Crystal record: Cu2ZnSnSe2S2 (P-4)

Cu2ZnSnSe2S2 was modelled from Cu2ZnSnS4 (I-4) by making a 2 + 2 superlattice of S and Se (001) planes.

How was it computed?
The geometry is from PBEsol (VASP, 500 eV cutoff) under symmetry constraints. Values from the machine-learned potential PET-MAD-S 1.6 follow a separate relaxation.

Computing times, on virtual CPUs of a shared server
Method | k-points | One run
PBEsol (VASP) | 5×5×2 | 3.3 min on 4 CPUs
PET-MAD-S 1.6 | n/a | under 1 s on 1 CPU
One run is the wall time to compute the 16-atom cell from scratch, at fixed geometry with those k-points, plus any analysis of its bands, orbitals and charges, which differs between methods.

The formation energy's elemental references include the S8 molecule.

Where are the atoms?
data_Cu2ZnSnSe2S2
_symmetry_space_group_name_H-M 'P-4'
_symmetry_Int_Tables_number 81
_cell_length_a 5.517
_cell_length_b 5.517
_cell_length_c 11.053
_cell_angle_alpha 90
_cell_angle_beta 90
_cell_angle_gamma 90
loop_
_atom_site_label
_atom_site_fract_x
_atom_site_fract_y
_atom_site_fract_z
Se1 0.2345 0.7243 0.1269
S1 0.2363 0.2554 0.3874
Cu1 0 0.5 0.2736
Cu2 0.5 0.5 0
Cu3 0 0 0.5
Zn1 0 0 0
Zn2 0.5 0.5 0.5
Sn1 0.5 0 0.2593

Sn has 2 S at 2.47 and 2 Se at 2.57 Å.

What is known of its stability?
At 0 K, PET-MAD-S 1.6 finds no imaginary vibration in a supercell of 64 atoms.

What does the calculation predict?
Property | PBEsol | PET-MAD-S 1.6
Formation energy (eV/atom) | −0.423 | −0.535
Volume per atom (Å³) | 21.02 | 21.46
Bulk modulus (GPa) | n/a | 65

It has no band gap in PBEsol.